Relaxed structures: MoVSSe3

One point defect at a time was put into MoVSSe3: Se vacancy (site 3 of 3); V-on-Mo antisite. The perfect cell has 24 atoms. Its lattice was held, and the atoms relaxed.

MoVSSe3 (P3m1), spin-polarized, relaxed in PBE+D3(BJ) (GPAW):
{"group": "P3m1", "cell": {"a": 3.249, "c": 12.304}, "sites": [["Mo", "1a", 0, 0, 0.7541], ["S", "1a", 0, 0, 0.1248], ["Se", "1a", 0, 0, 0.3735], ["Se", "1c", "2/3", "1/3", 0.6173], ["Se", "1c", "2/3", "1/3", 0.8907], ["V", "1c", "2/3", "1/3", 0.2396]]}

A neutral Se vacancy (site 3 of 3) in MoVSSe3 (P3m1), 24-atom cell, spin-polarized, relaxed in PBE+D3(BJ) (GPAW):
{"group": "P3m1", "cell": {"a": 6.499, "c": 12.304}, "sites": [["Mo", "1c", "2/3", "1/3", 0.754], ["Mo", "3d", 0.1618, 0.3236, 0.7537], ["S", "1c", "2/3", "1/3", 0.1252], ["S", "3d", 0.1669, 0.3337, 0.1251], ["Se", "1a", 0, 0, 0.892], ["Se", "1c", "2/3", "1/3", 0.3741], ["Se", "3d", 0.0063, 0.5031, 0.889], ["Se", "3d", 0.1663, 0.3326, 0.3739], ["Se", "3d", 0.5005, 0.0009, 0.6175], ["V", "1a", 0, 0, 0.2396], ["V", "3d", 0.0001, 0.5, 0.2401]]}

A neutral V-on-Mo antisite in MoVSSe3 (P3m1), 24-atom cell, spin-polarized, relaxed in PBE+D3(BJ) (GPAW):
{"group": "P3m1", "cell": {"a": 6.499, "c": 12.304}, "sites": [["Mo", "3d", 0.0019, 0.501, 0.7532], ["S", "1a", 0, 0, 0.1256], ["S", "3d", 0.5, 0.0001, 0.1254], ["Se", "1a", 0, 0, 0.3742], ["Se", "1b", "1/3", "2/3", 0.6157], ["Se", "1b", "1/3", "2/3", 0.8909], ["Se", "3d", 0.3274, 0.1637, 0.6191], ["Se", "3d", 0.3275, 0.1638, 0.8876], ["Se", "3d", 0.5002, 0.0004, 0.3744], ["V", "1a", 0, 0, 0.7531], ["V", "1b", "1/3", "2/3", 0.2406], ["V", "3d", 0.3334, 0.1667, 0.2403]]}
